Relaxed structures: ScGaAlN3

A uniaxial stress strained ScGaAlN3 along [001]. Positive strain is tensile. The atoms and the rest of the lattice relaxed, so that the only stress is the imposed one.

ScGaAlN3 (I4mm), relaxed in vdW-DF-C09 (SIESTA):
{"group": "I4mm", "cell": {"a": 3.061, "c": 12.697}, "sites": [["Al", "2a", 0, 0, 0.0017], ["Ga", "2a", 0, 0, 0.6634], ["N", "2a", 0, 0, 0.1594], ["N", "2a", 0, 0, 0.5041], ["N", "2a", 0, 0, 0.8387], ["Sc", "2a", 0, 0, 0.3327]]}

ScGaAlN3 (I4mm), -1.6% uniaxial strain along [001], relaxed in r2SCAN (VASP) (doubtful: two programs disagree under PBEsol):
{"group": "I4mm", "cell": {"a": 3.072, "c": 12.445}, "sites": [["Al", "2a", 0, 0, 0.0019], ["Ga", "2a", 0, 0, 0.6639], ["N", "2a", 0, 0, 0.1584], ["N", "2a", 0, 0, 0.5049], ["N", "2a", 0, 0, 0.8382], ["Sc", "2a", 0, 0, 0.3328]]}

ScGaAlN3 (I4mm), -1.6% uniaxial strain along [001], relaxed in PBEsol (Quantum ESPRESSO) (doubtful: two programs disagree under PBEsol):
{"group": "I4mm", "cell": {"a": 3.062, "c": 12.404}, "sites": [["Al", "2a", 0, 0, 0.0015], ["Ga", "2a", 0, 0, 0.6645], ["N", "2a", 0, 0, 0.159], ["N", "2a", 0, 0, 0.5046], ["N", "2a", 0, 0, 0.8379], ["Sc", "2a", 0, 0, 0.3326]]}

ScGaAlN3 (I4mm), -1.6% uniaxial strain along [001], relaxed in vdW-DF-C09 (SIESTA):
{"group": "I4mm", "cell": {"a": 3.076, "c": 12.493}, "sites": [["Al", "2a", 0, 0, 0.0014], ["Ga", "2a", 0, 0, 0.6645], ["N", "2a", 0, 0, 0.1593], ["N", "2a", 0, 0, 0.5042], ["N", "2a", 0, 0, 0.8382], ["Sc", "2a", 0, 0, 0.3325]]}

ScGaAlN3 (I4mm), -0.8% uniaxial strain along [001], relaxed in r2SCAN (VASP):
{"group": "I4mm", "cell": {"a": 3.064, "c": 12.546}, "sites": [["Al", "2a", 0, 0, 0.0021], ["Ga", "2a", 0, 0, 0.6632], ["N", "2a", 0, 0, 0.1585], ["N", "2a", 0, 0, 0.5048], ["N", "2a", 0, 0, 0.8385], ["Sc", "2a", 0, 0, 0.3329]]}

ScGaAlN3 (I4mm), -0.8% uniaxial strain along [001], relaxed in PBEsol (Quantum ESPRESSO):
{"group": "I4mm", "cell": {"a": 3.054, "c": 12.505}, "sites": [["Al", "2a", 0, 0, 0.0017], ["Ga", "2a", 0, 0, 0.664], ["N", "2a", 0, 0, 0.159], ["N", "2a", 0, 0, 0.5045], ["N", "2a", 0, 0, 0.8382], ["Sc", "2a", 0, 0, 0.3327]]}

ScGaAlN3 (I4mm), -0.8% uniaxial strain along [001], relaxed in vdW-DF-C09 (SIESTA):
{"group": "I4mm", "cell": {"a": 3.068, "c": 12.595}, "sites": [["Al", "2a", 0, 0, 0.0015], ["Ga", "2a", 0, 0, 0.664], ["N", "2a", 0, 0, 0.1593], ["N", "2a", 0, 0, 0.5041], ["N", "2a", 0, 0, 0.8384], ["Sc", "2a", 0, 0, 0.3326]]}

ScGaAlN3 (I4mm), +0.8% uniaxial strain along [001], relaxed in r2SCAN (VASP):
{"group": "I4mm", "cell": {"a": 3.048, "c": 12.748}, "sites": [["Al", "2a", 0, 0, 0.0023], ["Ga", "2a", 0, 0, 0.6619], ["N", "2a", 0, 0, 0.1586], ["N", "2a", 0, 0, 0.5048], ["N", "2a", 0, 0, 0.8394], ["Sc", "2a", 0, 0, 0.333]]}

ScGaAlN3 (I4mm), +0.8% uniaxial strain along [001], relaxed in PBEsol (Quantum ESPRESSO):
{"group": "I4mm", "cell": {"a": 3.038, "c": 12.707}, "sites": [["Al", "2a", 0, 0, 0.0019], ["Ga", "2a", 0, 0, 0.6628], ["N", "2a", 0, 0, 0.1592], ["N", "2a", 0, 0, 0.5044], ["N", "2a", 0, 0, 0.8389], ["Sc", "2a", 0, 0, 0.3328]]}

ScGaAlN3 (I4mm), +0.8% uniaxial strain along [001], relaxed in vdW-DF-C09 (SIESTA):
{"group": "I4mm", "cell": {"a": 3.054, "c": 12.798}, "sites": [["Al", "2a", 0, 0, 0.0018], ["Ga", "2a", 0, 0, 0.6628], ["N", "2a", 0, 0, 0.1594], ["N", "2a", 0, 0, 0.5041], ["N", "2a", 0, 0, 0.8391], ["Sc", "2a", 0, 0, 0.3328]]}

ScGaAlN3 (I4mm), +1.6% uniaxial strain along [001], relaxed in r2SCAN (VASP):
{"group": "I4mm", "cell": {"a": 3.041, "c": 12.85}, "sites": [["Al", "2a", 0, 0, 0.0023], ["Ga", "2a", 0, 0, 0.6612], ["N", "2a", 0, 0, 0.1586], ["N", "2a", 0, 0, 0.5048], ["N", "2a", 0, 0, 0.84], ["Sc", "2a", 0, 0, 0.3331]]}

ScGaAlN3 (I4mm), +1.6% uniaxial strain along [001], relaxed in PBEsol (Quantum ESPRESSO):
{"group": "I4mm", "cell": {"a": 3.031, "c": 12.808}, "sites": [["Al", "2a", 0, 0, 0.0019], ["Ga", "2a", 0, 0, 0.6621], ["N", "2a", 0, 0, 0.1593], ["N", "2a", 0, 0, 0.5045], ["N", "2a", 0, 0, 0.8394], ["Sc", "2a", 0, 0, 0.3329]]}

ScGaAlN3 (I4mm), +1.6% uniaxial strain along [001], relaxed in vdW-DF-C09 (SIESTA):
{"group": "I4mm", "cell": {"a": 3.046, "c": 12.9}, "sites": [["Al", "2a", 0, 0, 0.0018], ["Ga", "2a", 0, 0, 0.6623], ["N", "2a", 0, 0, 0.1595], ["N", "2a", 0, 0, 0.5041], ["N", "2a", 0, 0, 0.8395], ["Sc", "2a", 0, 0, 0.3328]]}

ScGaAlN3 (I4mm), +1.6% uniaxial strain along [001], other dimensions held, relaxed in r2SCAN (VASP):
{"group": "I4mm", "cell": {"a": 3.056, "c": 12.85}, "sites": [["Al", "2a", 0, 0, 0.0023], ["Ga", "2a", 0, 0, 0.6612], ["N", "2a", 0, 0, 0.1585], ["N", "2a", 0, 0, 0.5049], ["N", "2a", 0, 0, 0.8399], ["Sc", "2a", 0, 0, 0.3331]]}

ScGaAlN3 (I4mm), +1.6% uniaxial strain along [001], other dimensions held, relaxed in PBEsol (Quantum ESPRESSO):
{"group": "I4mm", "cell": {"a": 3.046, "c": 12.808}, "sites": [["Al", "2a", 0, 0, 0.002], ["Ga", "2a", 0, 0, 0.6621], ["N", "2a", 0, 0, 0.1592], ["N", "2a", 0, 0, 0.5045], ["N", "2a", 0, 0, 0.8393], ["Sc", "2a", 0, 0, 0.3329]]}

ScGaAlN3 (I4mm), +1.6% uniaxial strain along [001], other dimensions held, relaxed in vdW-DF-C09 (SIESTA):
{"group": "I4mm", "cell": {"a": 3.061, "c": 12.9}, "sites": [["Al", "2a", 0, 0, 0.0018], ["Ga", "2a", 0, 0, 0.6623], ["N", "2a", 0, 0, 0.1595], ["N", "2a", 0, 0, 0.5041], ["N", "2a", 0, 0, 0.8394], ["Sc", "2a", 0, 0, 0.3328]]}
